Relaxed structures: RbScO2

Hydrostatic pressure was applied to RbScO2. The atoms and the lattice relaxed at each pressure.

RbScO2 (P63/mmc), relaxed in HSE06 (our DFT code):
{"group": "P6_3/mmc", "cell": {"a": 3.25, "c": 12.779}, "sites": [["O", "4f", "1/3", "2/3", 0.5836], ["Rb", "2c", "1/3", "2/3", 0.25], ["Sc", "2a", 0, 0, 0]]}

RbScO2 (P63/mmc), relaxed in rev-vdW-DF2 (VASP):
{"group": "P6_3/mmc", "cell": {"a": 3.256, "c": 12.763}, "sites": [["O", "4f", "1/3", "2/3", 0.5846], ["Rb", "2c", "1/3", "2/3", 0.25], ["Sc", "2a", 0, 0, 0]]}

RbScO2 (P63/mmc), relaxed in BEEF-vdW (VASP):
{"group": "P6_3/mmc", "cell": {"a": 3.299, "c": 12.934}, "sites": [["O", "4f", "1/3", "2/3", 0.5837], ["Rb", "2c", "1/3", "2/3", 0.25], ["Sc", "2a", 0, 0, 0]]}

RbScO2 (P63/mmc), relaxed in r2SCAN+D3(BJ)-ATM (our DFT code):
{"group": "P6_3/mmc", "cell": {"a": 3.241, "c": 12.747}, "sites": [["O", "4f", "1/3", "2/3", 0.5843], ["Rb", "2c", "1/3", "2/3", 0.25], ["Sc", "2a", 0, 0, 0]]}

RbScO2 (P63/mmc), relaxed in LDA (CP2K):
{"group": "P6_3/mmc", "cell": {"a": 3.203, "c": 12.511}, "sites": [["O", "4f", "1/3", "2/3", 0.5846], ["Rb", "2c", "1/3", "2/3", 0.25], ["Sc", "2a", 0, 0, 0]]}

RbScO2 (P63/mmc), at 1.5 GPa, relaxed in HSE06 (our DFT code):
{"group": "P6_3/mmc", "cell": {"a": 3.236, "c": 12.71}, "sites": [["O", "4f", "1/3", "2/3", 0.5841], ["Rb", "2c", "1/3", "2/3", 0.25], ["Sc", "2a", 0, 0, 0]]}

RbScO2 (P63/mmc), at 1.5 GPa, relaxed in PBEsol (our DFT code):
{"group": "P6_3/mmc", "cell": {"a": 3.218, "c": 12.598}, "sites": [["O", "4f", "1/3", "2/3", 0.585], ["Rb", "2c", "1/3", "2/3", 0.25], ["Sc", "2a", 0, 0, 0]]}

RbScO2 (P63/mmc), at 1.5 GPa, relaxed in r2SCAN (our DFT code):
{"group": "P6_3/mmc", "cell": {"a": 3.236, "c": 12.721}, "sites": [["O", "4f", "1/3", "2/3", 0.5844], ["Rb", "2c", "1/3", "2/3", 0.25], ["Sc", "2a", 0, 0, 0]]}

RbScO2 (P63/mmc), at 1.5 GPa, relaxed in BEEF-vdW (VASP):
{"group": "P6_3/mmc", "cell": {"a": 3.282, "c": 12.855}, "sites": [["O", "4f", "1/3", "2/3", 0.5842], ["Rb", "2c", "1/3", "2/3", 0.25], ["Sc", "2a", 0, 0, 0]]}

RbScO2 (P63/mmc), at 1.5 GPa, relaxed in r2SCAN+D3(BJ)-ATM (our DFT code):
{"group": "P6_3/mmc", "cell": {"a": 3.228, "c": 12.682}, "sites": [["O", "4f", "1/3", "2/3", 0.5847], ["Rb", "2c", "1/3", "2/3", 0.25], ["Sc", "2a", 0, 0, 0]]}

RbScO2 (P63/mmc), at 3 GPa, relaxed in HSE06 (our DFT code):
{"group": "P6_3/mmc", "cell": {"a": 3.223, "c": 12.646}, "sites": [["O", "4f", "1/3", "2/3", 0.5845], ["Rb", "2c", "1/3", "2/3", 0.25], ["Sc", "2a", 0, 0, 0]]}

RbScO2 (P63/mmc), at 3 GPa, relaxed in PBEsol (our DFT code):
{"group": "P6_3/mmc", "cell": {"a": 3.205, "c": 12.536}, "sites": [["O", "4f", "1/3", "2/3", 0.5854], ["Rb", "2c", "1/3", "2/3", 0.25], ["Sc", "2a", 0, 0, 0]]}

RbScO2 (P63/mmc), at 3 GPa, relaxed in BEEF-vdW (VASP):
{"group": "P6_3/mmc", "cell": {"a": 3.267, "c": 12.783}, "sites": [["O", "4f", "1/3", "2/3", 0.5847], ["Rb", "2c", "1/3", "2/3", 0.25], ["Sc", "2a", 0, 0, 0]]}

RbScO2 (P63/mmc), at 3 GPa, relaxed in r2SCAN+D3(BJ)-ATM (our DFT code):
{"group": "P6_3/mmc", "cell": {"a": 3.215, "c": 12.622}, "sites": [["O", "4f", "1/3", "2/3", 0.585], ["Rb", "2c", "1/3", "2/3", 0.25], ["Sc", "2a", 0, 0, 0]]}

RbScO2 (P63/mmc), at 4.5 GPa, relaxed in HSE06 (our DFT code):
{"group": "P6_3/mmc", "cell": {"a": 3.211, "c": 12.586}, "sites": [["O", "4f", "1/3", "2/3", 0.5848], ["Rb", "2c", "1/3", "2/3", 0.25], ["Sc", "2a", 0, 0, 0]]}

RbScO2 (P63/mmc), at 4.5 GPa, relaxed in PBEsol (our DFT code):
{"group": "P6_3/mmc", "cell": {"a": 3.192, "c": 12.48}, "sites": [["O", "4f", "1/3", "2/3", 0.5857], ["Rb", "2c", "1/3", "2/3", 0.25], ["Sc", "2a", 0, 0, 0]]}

RbScO2 (P63/mmc), at 4.5 GPa, relaxed in r2SCAN (our DFT code):
{"group": "P6_3/mmc", "cell": {"a": 3.211, "c": 12.602}, "sites": [["O", "4f", "1/3", "2/3", 0.5852], ["Rb", "2c", "1/3", "2/3", 0.25], ["Sc", "2a", 0, 0, 0]]}

RbScO2 (P63/mmc), at 4.5 GPa, relaxed in BEEF-vdW (VASP):
{"group": "P6_3/mmc", "cell": {"a": 3.253, "c": 12.717}, "sites": [["O", "4f", "1/3", "2/3", 0.5851], ["Rb", "2c", "1/3", "2/3", 0.25], ["Sc", "2a", 0, 0, 0]]}

RbScO2 (P63/mmc), at 4.5 GPa, relaxed in r2SCAN+D3(BJ)-ATM (our DFT code):
{"group": "P6_3/mmc", "cell": {"a": 3.203, "c": 12.567}, "sites": [["O", "4f", "1/3", "2/3", 0.5854], ["Rb", "2c", "1/3", "2/3", 0.25], ["Sc", "2a", 0, 0, 0]]}

RbScO2 (P63/mmc), at 6 GPa, relaxed in HSE06 (our DFT code):
{"group": "P6_3/mmc", "cell": {"a": 3.199, "c": 12.53}, "sites": [["O", "4f", "1/3", "2/3", 0.5852], ["Rb", "2c", "1/3", "2/3", 0.25], ["Sc", "2a", 0, 0, 0]]}

RbScO2 (P63/mmc), at 6 GPa, relaxed in PBEsol (our DFT code):
{"group": "P6_3/mmc", "cell": {"a": 3.18, "c": 12.427}, "sites": [["O", "4f", "1/3", "2/3", 0.5861], ["Rb", "2c", "1/3", "2/3", 0.25], ["Sc", "2a", 0, 0, 0]]}

RbScO2 (P63/mmc), at 6 GPa, relaxed in r2SCAN (our DFT code):
{"group": "P6_3/mmc", "cell": {"a": 3.199, "c": 12.548}, "sites": [["O", "4f", "1/3", "2/3", 0.5855], ["Rb", "2c", "1/3", "2/3", 0.25], ["Sc", "2a", 0, 0, 0]]}

RbScO2 (P63/mmc), at 6 GPa, relaxed in rev-vdW-DF2 (VASP):
{"group": "P6_3/mmc", "cell": {"a": 3.203, "c": 12.519}, "sites": [["O", "4f", "1/3", "2/3", 0.5862], ["Rb", "2c", "1/3", "2/3", 0.25], ["Sc", "2a", 0, 0, 0]]}

RbScO2 (P63/mmc), at 6 GPa, relaxed in BEEF-vdW (VASP):
{"group": "P6_3/mmc", "cell": {"a": 3.239, "c": 12.653}, "sites": [["O", "4f", "1/3", "2/3", 0.5855], ["Rb", "2c", "1/3", "2/3", 0.25], ["Sc", "2a", 0, 0, 0]]}

RbScO2 (P63/mmc), at 6 GPa, relaxed in r2SCAN+D3(BJ)-ATM (our DFT code):
{"group": "P6_3/mmc", "cell": {"a": 3.191, "c": 12.514}, "sites": [["O", "4f", "1/3", "2/3", 0.5857], ["Rb", "2c", "1/3", "2/3", 0.25], ["Sc", "2a", 0, 0, 0]]}

RbScO2 (P63/mmc), at 6 GPa, relaxed in LDA (CP2K):
{"group": "P6_3/mmc", "cell": {"a": 3.157, "c": 12.303}, "sites": [["O", "4f", "1/3", "2/3", 0.586], ["Rb", "2c", "1/3", "2/3", 0.25], ["Sc", "2a", 0, 0, 0]]}
